Relaxed structures: Cs3TlF6

In Cs3TlF6, every Tl atom was replaced by Al, Ti, Ga or In. Each began in the structure of Cs3TlF6, and the atoms and the lattice relaxed within its symmetry.

Cs3TlF6 (I4/mmm), unstable to distortion according to a learned potential, relaxed in r2SCAN (VASP):
{"group": "I4/mmm", "cell": {"a": 6.867, "c": 10.336}, "sites": [["Cs", "2a", 0, 0, 0], ["Cs", "4d", 0, 0.5, 0.25], ["F", "4e", 0, 0, 0.2794], ["F", "8j", 0, 0.3107, 0.5], ["Tl", "2b", 0, 0, 0.5]]}

Cs3TlF6 (I4/mmm), unstable to distortion according to a learned potential, relaxed in PBEsol (VASP):
{"group": "I4/mmm", "cell": {"a": 6.911, "c": 10.168}, "sites": [["Cs", "2a", 0, 0, 0], ["Cs", "4d", 0, 0.5, 0.25], ["F", "4e", 0, 0, 0.2766], ["F", "8j", 0, 0.3098, 0.5], ["Tl", "2b", 0, 0, 0.5]]}

Cs3TlF6 (I4/mmm), unstable to distortion according to a learned potential, relaxed in LDA (GPAW):
{"group": "I4/mmm", "cell": {"a": 6.6, "c": 10.091}, "sites": [["Cs", "2a", 0, 0, 0], ["Cs", "4d", 0, 0.5, 0.25], ["F", "4e", 0, 0, 0.2763], ["F", "8j", 0, 0.317, 0.5], ["Tl", "2b", 0, 0, 0.5]]}

Cs3AlF6 (I4/mmm), unstable to distortion according to a learned potential, relaxed in PBEsol (VASP):
{"group": "I4/mmm", "cell": {"a": 6.356, "c": 9.869}, "sites": [["Al", "2b", 0, 0, 0.5], ["Cs", "2a", 0, 0, 0], ["Cs", "4d", 0, 0.5, 0.25], ["F", "4e", 0, 0, 0.3068], ["F", "8j", 0, 0.2832, 0.5]]}

Cs3AlF6 (I4/mmm), unstable to distortion according to a learned potential, relaxed in LDA (GPAW):
{"group": "I4/mmm", "cell": {"a": 6.108, "c": 9.818}, "sites": [["Al", "2b", 0, 0, 0.5], ["Cs", "2a", 0, 0, 0], ["Cs", "4d", 0, 0.5, 0.25], ["F", "4e", 0, 0, 0.307], ["F", "8j", 0, 0.2909, 0.5]]}

Cs3TiF6 (I4/mmm), spin-polarized, unstable to distortion according to a learned potential, relaxed in r2SCAN (VASP):
{"group": "I4/mmm", "cell": {"a": 6.568, "c": 10.152}, "sites": [["Cs", "2a", 0, 0, 0], ["Cs", "4d", 0, 0.5, 0.25], ["F", "4e", 0, 0, 0.2956], ["F", "8j", 0, 0.2964, 0.5], ["Ti", "2b", 0, 0, 0.5]]}

Cs3TiF6 (I4/mmm), spin-polarized, unstable to distortion according to a learned potential, relaxed in PBEsol (VASP):
{"group": "I4/mmm", "cell": {"a": 6.586, "c": 9.97}, "sites": [["Cs", "2a", 0, 0, 0], ["Cs", "4d", 0, 0.5, 0.25], ["F", "4e", 0, 0, 0.293], ["F", "8j", 0, 0.295, 0.5], ["Ti", "2b", 0, 0, 0.5]]}

Cs3TiF6 (I4/mmm), spin-polarized, unstable to distortion according to a learned potential, relaxed in LDA (GPAW):
{"group": "I4/mmm", "cell": {"a": 6.311, "c": 9.899}, "sites": [["Cs", "2a", 0, 0, 0], ["Cs", "4d", 0, 0.5, 0.25], ["F", "4e", 0, 0, 0.2935], ["F", "8j", 0, 0.3027, 0.5], ["Ti", "2b", 0, 0, 0.5]]}

Cs3GaF6 (I4/mmm), unstable to distortion according to a learned potential, relaxed in PBEsol (VASP):
{"group": "I4/mmm", "cell": {"a": 6.457, "c": 9.971}, "sites": [["Cs", "2a", 0, 0, 0], ["Cs", "4d", 0, 0.5, 0.25], ["F", "4e", 0, 0, 0.2989], ["F", "8j", 0, 0.2913, 0.5], ["Ga", "2b", 0, 0, 0.5]]}

Cs3GaF6 (I4/mmm), unstable to distortion according to a learned potential, relaxed in LDA (GPAW):
{"group": "I4/mmm", "cell": {"a": 6.243, "c": 9.885}, "sites": [["Cs", "2a", 0, 0, 0], ["Cs", "4d", 0, 0.5, 0.25], ["F", "4e", 0, 0, 0.299], ["F", "8j", 0, 0.3006, 0.5], ["Ga", "2b", 0, 0, 0.5]]}

Cs3InF6 (I4/mmm), unstable to distortion according to a learned potential, relaxed in PBEsol (VASP):
{"group": "I4/mmm", "cell": {"a": 6.825, "c": 10.019}, "sites": [["Cs", "2a", 0, 0, 0], ["Cs", "4d", 0, 0.5, 0.25], ["F", "4e", 0, 0, 0.2844], ["F", "8j", 0, 0.3023, 0.5], ["In", "2b", 0, 0, 0.5]]}

Cs3InF6 (I4/mmm), unstable to distortion according to a learned potential, relaxed in LDA (GPAW):
{"group": "I4/mmm", "cell": {"a": 6.514, "c": 9.954}, "sites": [["Cs", "2a", 0, 0, 0], ["Cs", "4d", 0, 0.5, 0.25], ["F", "4e", 0, 0, 0.2847], ["F", "8j", 0, 0.3099, 0.5], ["In", "2b", 0, 0, 0.5]]}

Cs3InF6 (I4/mmm), held on the lattice of Cs3TlF6, relaxed in r2SCAN (VASP):
{"group": "I4/mmm", "cell": {"a": 6.866, "c": 10.337}, "sites": [["Cs", "2a", 0, 0, 0], ["Cs", "4d", 0, 0.5, 0.25], ["F", "4e", 0, 0, 0.29], ["F", "8j", 0, 0.3009, 0.5], ["In", "2b", 0, 0, 0.5]]}

Cs3InF6 (I4/mmm), held on the lattice of Cs3TlF6, relaxed in PBEsol (VASP):
{"group": "I4/mmm", "cell": {"a": 6.911, "c": 10.168}, "sites": [["Cs", "2a", 0, 0, 0], ["Cs", "4d", 0, 0.5, 0.25], ["F", "4e", 0, 0, 0.2865], ["F", "8j", 0, 0.2999, 0.5], ["In", "2b", 0, 0, 0.5]]}

Cs3InF6 (I4/mmm), held on the lattice of Cs3TlF6, relaxed in LDA (GPAW):
{"group": "I4/mmm", "cell": {"a": 6.6, "c": 10.09}, "sites": [["Cs", "2a", 0, 0, 0], ["Cs", "4d", 0, 0.5, 0.25], ["F", "4e", 0, 0, 0.2868], ["F", "8j", 0, 0.3075, 0.5], ["In", "2b", 0, 0, 0.5]]}
